Relaxed structures: Fe2AsCl

The amount of S in Fe2AsCl was varied, by putting it in place of one Cl atom in cells of 32 and 16 atoms. In each cell the atoms and the lattice relaxed.

S substituting for Cl in Fe2AsCl (P4mm), 12.5% S, spin-polarized, relaxed in rev-vdW-DF2 (VASP):
{"group": "I4mm", "cell": {"a": 9.745, "c": 11.847}, "sites": [["As", "8d", 0, 0.2491, 0.143], ["As", "8d", 0, 0.2501, 0.6414], ["Cl", "2a", 0, 0, 0.8547], ["Cl", "4b", 0, 0.5, 0.3552], ["Cl", "8c", 0.2488, 0.2488, 0.856], ["Fe", "8c", 0.1247, 0.1247, 0.9994], ["Fe", "8c", 0.126, 0.126, 0.5008], ["Fe", "16e", 0.1246, 0.3742, 0.9989], ["S", "2a", 0, 0, 0.3816]]}

S substituting for Cl in Fe2AsCl (P4mm), 25% S, spin-polarized, relaxed in rev-vdW-DF2 (VASP):
{"group": "I4mm", "cell": {"a": 6.896, "c": 11.757}, "sites": [["As", "8c", 0.247, 0.247, 0.1412], ["Cl", "2a", 0, 0, 0.8516], ["Cl", "4b", 0, 0.5, 0.3546], ["Fe", "8d", 0, 0.2502, 0.9963], ["Fe", "8d", 0, 0.253, 0.5013], ["S", "2a", 0, 0, 0.3839]]}
